Relaxed structures: Fe

Biaxial strain was applied to pure Fe in the (001) plane. Positive strain is tensile. The atoms and the rest of the lattice relaxed, so that the only stress is the imposed one.

Fe (Im-3m), -3% biaxial strain in the (001) plane, spin-polarized, relaxed in PBE (VASP):
{"group": "I4/mmm", "cell": {"a": 2.744, "c": 2.934}, "sites": [["Fe", "2a", 0, 0, 0]]}

Fe (Im-3m), -1.5% biaxial strain in the (001) plane, spin-polarized, relaxed in PBE (VASP):
{"group": "I4/mmm", "cell": {"a": 2.786, "c": 2.875}, "sites": [["Fe", "2a", 0, 0, 0]]}

Fe (Im-3m), +1.5% biaxial strain in the (001) plane, spin-polarized, relaxed in PBE (VASP):
{"group": "I4/mmm", "cell": {"a": 2.871, "c": 2.788}, "sites": [["Fe", "2a", 0, 0, 0]]}

Fe (Im-3m), +3% biaxial strain in the (001) plane, spin-polarized, relaxed in PBE (VASP):
{"group": "I4/mmm", "cell": {"a": 2.914, "c": 2.749}, "sites": [["Fe", "2a", 0, 0, 0]]}

Fe (Im-3m), +3% biaxial strain in the (001) plane, other dimensions held, spin-polarized, relaxed in PBE (VASP):
{"group": "I4/mmm", "cell": {"a": 2.914, "c": 2.829}, "sites": [["Fe", "2a", 0, 0, 0]]}
